Relaxed structures: NiCr2Te4

Films of NiCr2Te4 with (001) faces were cut to different thicknesses. Each has the bulk's composition, and bare surfaces. The in-plane lattice was held at the bulk's, and all atoms relaxed.

The (001) surface of NiCr2Te4 (C2/m), 11.9 Å film, spin-polarized, relaxed in PBE:
14
Lattice="7.0172 0 0 -1.113 3.7923 0 0 0 24.3258" pbc="T T F"
Te 3.315 0.973 6.634
Cr 5.495 1.613 7.806
Te 0.853 2.31 8.919
Ni 3.07 0.901 9.216
Te 4.405 3.352 9.449
Cr 0.777 0.228 10.812
Te 3.136 0.92 11.878
Te 6.46 1.896 12.448
Cr 1.801 2.588 13.514
Te 4.077 3.256 14.877
Ni -0.492 1.915 15.11
Te 1.725 0.506 15.406
Cr 4.101 1.204 16.52
Te 6.281 1.843 17.692

The (001) surface of NiCr2Te4 (C2/m), 17.9 Å film, spin-polarized, relaxed in PBE:
21
Lattice="7.0172 0 0 -1.113 3.7923 0 0 0 30.2833" pbc="T T F"
Te 3.286 0.964 6.631
Cr 5.476 1.607 7.789
Te 0.832 2.304 8.914
Ni 3.051 0.895 9.214
Te 4.391 3.348 9.438
Cr 0.754 0.221 10.806
Te 3.124 0.917 11.868
Te 6.456 1.895 12.451
Cr 1.796 2.586 13.513
Te 4.073 3.255 14.957
Ni 6.397 1.878 15.142
Te 1.704 0.5 15.326
Cr 3.982 1.169 16.77
Te 6.339 1.86 17.833
Te 2.654 2.838 18.416
Cr 5.023 3.534 19.477
Te 1.386 0.407 20.845
Ni 2.726 2.86 21.069
Te 4.946 1.451 21.37
Cr 0.301 2.148 22.494
Te 2.491 2.791 23.652
